Relaxed structures: NbWS2Se2

In NbWS2Se2, one W atom in 4 was replaced by Cr, Mo or Bi. All runs used one cell of 24 atoms, in which the atoms and the lattice relaxed.

Cr substituting for W in NbWS2Se2 (P3m1), 1 in 4, relaxed in rev-vdW-DF2 (VASP) (doubtful):
{"group": "P3m1", "cell": {"a": 6.599, "c": 12.52}, "sites": [["Cr", "1a", 0, 0, 0.2525], ["Nb", "1c", "2/3", "1/3", 0.7565], ["Nb", "3d", 0.1673, 0.3346, 0.7567], ["S", "1a", 0, 0, 0.88], ["S", "1c", "2/3", "1/3", 0.3753], ["S", "3d", 0.1615, 0.323, 0.3707], ["S", "3d", 0.5002, 0.0003, 0.8808], ["Se", "1a", 0, 0, 0.6169], ["Se", "1c", "2/3", "1/3", 0.1187], ["Se", "3d", 0.0002, 0.5001, 0.6161], ["Se", "3d", 0.1624, 0.3249, 0.1213], ["W", "3d", 0.0002, 0.5001, 0.2544]]}

Mo substituting for W in NbWS2Se2 (P3m1), 1 in 4, relaxed in rev-vdW-DF2 (VASP):
{"group": "P3m1", "cell": {"a": 6.621, "c": 12.563}, "sites": [["Mo", "1a", 0, 0, 0.2534], ["Nb", "1c", "2/3", "1/3", 0.7567], ["Nb", "3d", 0.1667, 0.3333, 0.7566], ["S", "1a", 0, 0, 0.8798], ["S", "1c", "2/3", "1/3", 0.3737], ["S", "3d", 0.0001, 0.5, 0.8798], ["S", "3d", 0.167, 0.334, 0.3738], ["Se", "1a", 0, 0, 0.617], ["Se", "1c", "2/3", "1/3", 0.1191], ["Se", "3d", 0, 0.5, 0.6171], ["Se", "3d", 0.1667, 0.3333, 0.1188], ["W", "3d", 0.0012, 0.5006, 0.2539]]}

Bi substituting for W in NbWS2Se2 (P3m1), 1 in 4, relaxed in rev-vdW-DF2 (VASP):
{"group": "P3m1", "cell": {"a": 6.837, "c": 12.421}, "sites": [["Bi", "1a", 0, 0, 0.2598], ["Nb", "1c", "2/3", "1/3", 0.7561], ["Nb", "3d", 0.1708, 0.3415, 0.7572], ["S", "1a", 0, 0, 0.8754], ["S", "1c", "2/3", "1/3", 0.3682], ["S", "3d", 0.1851, 0.3703, 0.3806], ["S", "3d", 0.5016, 0.0032, 0.8786], ["Se", "1a", 0, 0, 0.6213], ["Se", "1c", "2/3", "1/3", 0.1216], ["Se", "3d", 0.1805, 0.3611, 0.1125], ["Se", "3d", 0.5004, 0.0007, 0.6176], ["W", "3d", 0.0115, 0.5058, 0.2527]]}
